Computed properties of Sc2FeC2 (C2/m)

Sc2FeC2 was derived from Sc2MnC2 (C2/m) by replacing Mn by Fe.

How was it computed?
Structure relaxed by r2SCAN in the program VASP. Relaxed separately: PBEsol (VASP).

Computing times, on virtual CPUs of a shared Intel Xeon server
Method | k-points | One run
r2SCAN (VASP) | 8×8×6 | not given
PBEsol (VASP) | 8×8×6 | not given
MGGAC (VASP) | 8×8×6 | not given
LAK (VASP) | 8×8×6 | not given
PBEsol+DMFT (w2dynamics) | 8×8×6 | 6.8 min on 8 CPUs
One run is the wall time to compute the 10-atom cell from scratch, at fixed geometry with those k-points, plus any analysis of its bands, orbitals and charges, which differs between methods. DMFT's k-points and times are for primitive cells, which can have fewer atoms, and one run covers its bands and all the iterations of its loop.

r2SCAN tends to overstate a metal's moments. The formation energy's elemental references include diamond-cubic C. Optical values are for the mean permittivity over polarisations, from direct transitions, broadened by 0.1 eV or more, and lack excitons, local fields and phonons. They have a k-mesh of their own (12×12×8), which can leave them a few per cent off. Free electrons have Gaussian fillings of 0.2 eV here, and an assumed damping of 0.1 eV. In tests on known metals, the reflectance of orange or red light was typically 5 points off, but up to 30 in coloured ones such as copper and gold. Bulk Sc2FeC2 was computed with parallel spins. At its relaxed geometry under PBEsol, one antiparallel start ends about 20 meV per magnetic atom higher, and no other order was tried. That test may not hold for r2SCAN, which finds much larger moments.

Where are the atoms?
The crystal is monoclinic (C2/m). Its primitive cell in JSON:
{"lattice_angstrom": [[5.1418, -2.3417, -0.0154], [5.1418, 2.3417, -0.0154], [-3.0133, 0.0, 5.5439]], "species": ["C", "C", "C", "C", "Sc", "Sc", "Sc", "Sc", "Fe", "Fe"], "fractional": [[0.1804, 0.1804, 0.1033], [0.8196, 0.8196, 0.8967], [0.4827, 0.4827, 0.7169], [0.5173, 0.5173, 0.2831], [0.0312, 0.0312, 0.2649], [0.9688, 0.9688, 0.7351], [0.3218, 0.3218, 0.8961], [0.6782, 0.6782, 0.1039], [0.3682, 0.3682, 0.3736], [0.6318, 0.6318, 0.6264]]}

What does the calculation predict?
Method | Formation energy (eV/atom) | Spin moment per atom (μB) | Volume per atom (Å³) | Reflectance at 589 nm (%)
r2SCAN | −0.464 | 0.32 | 13.33 | 41.8
PBEsol | −0.453 | 0.10 | 12.67 | 46.6

It has no band gap in r2SCAN, and the states at the Fermi level are mainly Fe d and Sc d. MGGAC in the program VASP disagrees on the spin moment per atom, giving 0.50 μB. Dynamical mean-field theory (PBEsol+DMFT in w2dynamics; U = 6.6 eV and J = 0.82 eV on Fe d) describes the paramagnet at 600 K. Such results depend on U and J. The paramagnet is a metal whose quasiparticles are damped, so its mass enhancement is rough. It has a mass enhancement of 1.8 and no large unscreened d moment.

What is known of its stability?
At 0 K, the machine-learned potential PET-OMat-S finds no imaginary vibration in a supercell of 80 atoms.